Computed properties of MgAgSn (I4/mmm)

The starting structure is a calculated one from the Alexandria database (agm001023031).

How was it computed?
The geometry is from r2SCAN (our DFT code, 500 eV cutoff) under symmetry constraints. Single-point runs followed with the hybrid HSE06 (our DFT code). Values from PBEsol (our DFT code) follow a separate relaxation.

Computing times, on virtual CPUs of a shared AMD EPYC server
Method | k-points | One run
r2SCAN (our DFT code) | 11×11×11 | 87 s on 1 CPU
r2SCAN (VASP) | 11×11×11 | not given
PBEsol (our DFT code) | 11×11×11 | 47 s on 1 CPU
r2SCAN+SOC (our DFT code) | 11×11×11 | 3.1 min on 2 CPUs
OFR2 (VASP) | 11×11×11 | not given
HSE06 (our DFT code) | 10×10×10 | 1.7 min on 16 CPUs
One run is the wall time to compute the 6-atom cell from scratch, at fixed geometry with those k-points, plus any analysis of its bands, orbitals and charges, which differs between methods.

HSE06 tends to make a metal's bands too wide and its moments too large, so a GGA is often nearer to measurement. The density of states is a broadened average over interpolated bands, and can be 20% or more from the value at the Fermi level itself.

Where are the atoms?
The crystal is tetragonal (I4/mmm). Its primitive cell in extended XYZ format, in Å:
6
Lattice="0 -3.2633 0 -3.2633 0 0 1.6316 -1.6316 -12.2048" pbc="T T T"
Mg -1.632 -1.632 -8.611
Mg 0 -3.263 -3.594
Ag -1.632 -1.632 -5.261
Ag 0 -3.263 -6.944
Sn -1.632 -1.632 -1.528
Sn 0 -3.263 -10.677

What does the calculation predict?
Formation energy (eV/atom): r2SCAN gives −0.073, PBEsol gives −0.136
Volume per atom (Å³): r2SCAN gives 21.66, PBEsol gives 21.22
Bulk modulus (GPa): PBEsol gives 59
Density of states at E_F (states/eV per atom): r2SCAN gives 0.37, HSE06 gives 0.28, PBEsol gives 0.39
Highest phonon at Γ (cm⁻¹): PBEsol gives 217

It has no band gap in r2SCAN. It has none in HSE06 either. With 14×14×14 k-points in place of 11×11×11, r2SCAN gives a density of states at E_F of 0.33 states/eV per atom. The machine-learned potential SevenNet-l3i5 has no result, as it relaxes the parent to another structure.

What is known of its stability?
At 0 K, PBEsol finds no imaginary vibration at the zone centre.